Relaxed structures: InGaTe2

In InGaTe2, one In atom in 8 was replaced by Cd or Pb. All runs used one cell of 32 atoms, in which the atoms and the lattice relaxed.

InGaTe2 (I4/mcm), relaxed in SOGGA11 (VASP) (doubtful: it relaxed to a cell whose proportions differ from the given one's by over 8%):
{"group": "I4/mcm", "cell": {"a": 7.9, "c": 6.882}, "sites": [["Ga", "4b", 0, 0.5, 0.25], ["In", "4a", 0, 0, 0.25], ["Te", "8h", 0.188, 0.312, 0.5]]}

InGaTe2 (I4/mcm), relaxed in HSE06 (our DFT code):
{"group": "I4/mcm", "cell": {"a": 8.511, "c": 6.794}, "sites": [["Ga", "4b", 0, 0.5, 0.25], ["In", "4a", 0, 0, 0.25], ["Te", "8h", 0.169, 0.331, 0.5]]}

Cd substituting for In in InGaTe2 (I4/mcm), 1 in 8, relaxed in r2SCAN (our DFT code):
{"group": "I422", "cell": {"a": 11.979, "c": 13.595}, "sites": [["Cd", "2a", 0, 0, 0], ["Ga", "8g", 0.2482, 0.2482, 0], ["Ga", "8j", 0.2485, 0.2515, 0.75], ["In", "2b", 0, 0, 0.5], ["In", "4c", 0, 0.5, 0], ["In", "4d", 0, 0.5, 0.25], ["In", "4e", 0, 0, 0.2385], ["Te", "16k", 0.0778, 0.2487, 0.8751], ["Te", "16k", 0.082, 0.2504, 0.3755]]}

Cd substituting for In in InGaTe2 (I4/mcm), 1 in 8, relaxed in PBEsol (our DFT code):
{"group": "I422", "cell": {"a": 11.584, "c": 13.416}, "sites": [["Cd", "2a", 0, 0, 0], ["Ga", "8g", 0.248, 0.248, 0], ["Ga", "8j", 0.2472, 0.2528, 0.75], ["In", "2b", 0, 0, 0.5], ["In", "4c", 0, 0.5, 0], ["In", "4d", 0, 0.5, 0.25], ["In", "4e", 0, 0, 0.2435], ["Te", "16k", 0.0692, 0.2483, 0.8756], ["Te", "16k", 0.0746, 0.2498, 0.3748]]}

Cd substituting for In in InGaTe2 (I4/mcm), 1 in 8, relaxed in SOGGA11 (VASP) (doubtful: it relaxed to a cell whose proportions differ from the given one's by over 8%):
{"group": "I422", "cell": {"a": 11.142, "c": 13.772}, "sites": [["Cd", "2a", 0, 0, 0], ["Ga", "8g", 0.2473, 0.2473, 0.5], ["Ga", "8j", 0.2473, 0.2527, 0.75], ["In", "2b", 0, 0, 0.5], ["In", "4c", 0, 0.5, 0], ["In", "4d", 0, 0.5, 0.25], ["In", "4e", 0, 0, 0.2508], ["Te", "16k", 0.0608, 0.2461, 0.8781], ["Te", "16k", 0.0614, 0.2494, 0.3733]]}

Cd substituting for In in InGaTe2 (I4/mcm), 1 in 8, relaxed in HSE06 (our DFT code):
{"group": "I422", "cell": {"a": 11.927, "c": 13.6}, "sites": [["Cd", "2a", 0, 0, 0], ["Ga", "8g", 0.2479, 0.2479, 0], ["Ga", "8j", 0.2482, 0.2518, 0.75], ["In", "2b", 0, 0, 0.5], ["In", "4c", 0, 0.5, 0], ["In", "4d", 0, 0.5, 0.25], ["In", "4e", 0, 0, 0.2431], ["Te", "16k", 0.077, 0.2481, 0.8751], ["Te", "16k", 0.0817, 0.2506, 0.3755]]}

Pb substituting for In in InGaTe2 (I4/mcm), 1 in 8, relaxed in r2SCAN (our DFT code):
{"group": "I422", "cell": {"a": 12.107, "c": 13.475}, "sites": [["Ga", "8g", 0.2482, 0.2482, 0.5], ["Ga", "8j", 0.2483, 0.2517, 0.25], ["In", "2b", 0, 0, 0.5], ["In", "4c", 0, 0.5, 0], ["In", "4d", 0, 0.5, 0.25], ["In", "4e", 0, 0, 0.2621], ["Pb", "2a", 0, 0, 0], ["Te", "16k", 0.0797, 0.2507, 0.3752], ["Te", "16k", 0.0817, 0.2473, 0.8765]]}

Pb substituting for In in InGaTe2 (I4/mcm), 1 in 8, relaxed in PBEsol (our DFT code):
{"group": "I422", "cell": {"a": 11.693, "c": 13.36}, "sites": [["Ga", "8g", 0.2476, 0.2476, 0.5], ["Ga", "8j", 0.2481, 0.2519, 0.25], ["In", "2b", 0, 0, 0.5], ["In", "4c", 0, 0.5, 0], ["In", "4d", 0, 0.5, 0.25], ["In", "4e", 0, 0, 0.2582], ["Pb", "2a", 0, 0, 0], ["Te", "16k", 0.0716, 0.2508, 0.3748], ["Te", "16k", 0.0744, 0.248, 0.8762]]}

Pb substituting for In in InGaTe2 (I4/mcm), 1 in 8, relaxed in SOGGA11 (VASP) (doubtful: it relaxed to a cell whose proportions differ from the given one's by over 8%):
{"group": "I422", "cell": {"a": 11.155, "c": 13.83}, "sites": [["Ga", "8g", 0.2462, 0.2462, 0.5], ["Ga", "8j", 0.2462, 0.2538, 0.25], ["In", "2b", 0, 0, 0.5], ["In", "4c", 0, 0.5, 0], ["In", "4d", 0, 0.5, 0.25], ["In", "4e", 0, 0, 0.255], ["Pb", "2a", 0, 0, 0], ["Te", "16k", 0.0577, 0.2511, 0.3751], ["Te", "16k", 0.064, 0.2498, 0.8757]]}

Pb substituting for In in InGaTe2 (I4/mcm), 1 in 8, relaxed in HSE06 (our DFT code):
{"group": "I422", "cell": {"a": 12.028, "c": 13.513}, "sites": [["Ga", "8g", 0.248, 0.248, 0.5], ["Ga", "8j", 0.2486, 0.2514, 0.25], ["In", "2b", 0, 0, 0.5], ["In", "4c", 0, 0.5, 0], ["In", "4d", 0, 0.5, 0.25], ["In", "4e", 0, 0, 0.258], ["Pb", "2a", 0, 0, 0], ["Te", "16k", 0.079, 0.2502, 0.375], ["Te", "16k", 0.0806, 0.2476, 0.8766]]}
